Zn2HgSe3 (P1)

This crystal was modelled from HgS (P3221) by replacing 66.7% of the Hg by Zn in an ordered pattern, then replacing S by Se.

Method
Our DFT code relaxed the cell in HSE06, with our DFT code's soft PAW datasets, plane waves to 420 eV, Gaussian smearing of 0.02 eV. A copy was also relaxed with r2SCAN (our DFT code) and the machine-learned potential PET-OMat-S.

Computing times, on virtual CPUs of a shared AMD EPYC server
Method | k-points | One run
HSE06 (our DFT code) | 7×4×3 | 2 min on 6 CPUs
r2SCAN (our DFT code) | 7×4×3 | 3.6 min on 1 CPU
r2SCAN+rVV10 (our DFT code) | 7×4×3 | 85 s on 4 CPUs
DD-r2SCANH (our DFT code) | 4×2×2 | 2.1 min on 2 CPUs
PET-OMat-S | n/a | under 1 s on 1 CPU
One run is the wall time to compute the 12-atom cell from scratch, at fixed geometry with those k-points, plus any analysis of its bands, orbitals and charges, which differs between methods. One run of DD-r2SCANH (our DFT code) leaves out the run for its permittivity.

Spin-orbit coupling is left out of the properties listed below, though the crystal holds Hg.

Structure
The crystal is triclinic (P1). Its primitive cell in POSCAR format:
Zn2HgSe3
1.0
-2.0858 3.4813 -0.023
-6.3024 -3.5072 0.0603
4.1523 -0.0752 9.301
Se Zn Hg
6 4 2
Direct
0.8677 0.8392 0.1766
0.3345 0.3535 0.1589
0.8868 0.4048 0.8171
0.4482 0.9304 0.8352
0.5062 0.9886 0.5098
0.0357 0.5163 0.5094
0.1009 0.0897 0.6711
0.6153 0.6184 0.6632
0.1292 0.6704 0.3407
0.7745 0.2366 0.9942
0.4906 0.1625 0.3301
0.3104 0.6895 0.9936

Stability
At 0 K, PET-OMat-S finds no imaginary vibration in a supercell of 24 atoms.

Properties
Property | HSE06 | r2SCAN | PET-OMat-S
Band gap (eV) | 0.97 | 0.65 | n/a
Formation energy (eV/atom) | −0.524 | −0.502 | −0.395
Volume per atom (Å³) | 22.72 | 22.54 | 23.36
Bulk modulus (GPa) | n/a | n/a | 43

In HSE06 the gap is indirect. Local-orbital LDA in the program CP2K disagrees on the band gap, giving 0.21 eV. LDA in the program VASP disagrees on the band gap, giving 0.21 eV.